Monoclinic Sr3CaY2O6 from first principles

Sr3CaY2O6 was derived from Ca2YS3 (P-3m1) by replacing S by O, then replacing 75% of the Ca by Sr in an ordered pattern.

r2SCAN: meta-GGA DFT (our DFT code), gave the structure
PBEsol: plane-wave DFT (our DFT code), relaxed for itself
MACE-MPA-0: machine-learned potential, relaxed for itself

Computing times, on virtual CPUs of a shared AMD EPYC server
Method | k-points | One run
r2SCAN (our DFT code) | 10×10×10 | 4.2 min on 4 CPUs
r2SCAN (VASP) | 10×10×10 | not given
PBEsol (our DFT code) | 10×10×10 | 3 min on 2 CPUs
r2SCAN (our DFT code, second run) | 10×10×10 | 2.7 min on 2 CPUs
HISS (our DFT code) | 10×10×10 | 3.1 min on 16 CPUs
HSE06 (our DFT code) | 10×10×10 | 2.4 min on 16 CPUs
MACE-MPA-0 | n/a | under 1 s on 1 CPU
One run is the wall time to compute the 12-atom cell from scratch, at fixed geometry with those k-points, plus any analysis of its bands, orbitals and charges, which differs between methods.

The density of states is a broadened average over interpolated bands, and can be 20% or more from the value at the Fermi level itself.

Monoclinic, Cm (No. 8), with a = 18.378 Å, b = 3.487 Å, c = 6.053 Å, β = 109.2°
O 2a (0.2530, 0, 0.243), 2a (0.7568, 0, 0.766), 2a (0.4251, 0, 0.769), 2a (0.9228, 0, 0.246), 2a (0.5723, 0, 0.239), 2a (0.0712, 0, 0.737)
Sr 2a (0.1661, 0, 0.501), 2a (0.6657, 0, 0.997), 2a (0.8352, 0, 0.501)
Ca 2a (0.3339, 0, 0.002)
Y 2a (0.9990, 0, 0.000), 2a (0.4990, 0, 0.498)

At 0 K, MACE-MPA-0 finds no imaginary vibration in a supercell of 48 atoms. Its r2SCAN energy of mixing from Ca2YO3 and Sr2YO3 in the P-3m1 structure is +11 meV/atom.

Method | Formation energy (eV/atom) | Volume per atom (Å³) | Bulk modulus (GPa) | Density of states within 0.4 eV of E_F (states/eV per atom)
r2SCAN | −3.014 | 15.27 | n/a | 0.22
PBEsol | −2.882 | 14.92 | n/a | 0.22
MACE-MPA-0 | −2.898 | 16.21 | 74 | n/a

It has no band gap in r2SCAN, and the states at the Fermi level are mainly Y d and Sr d. It has none in HISS or HSE06 either.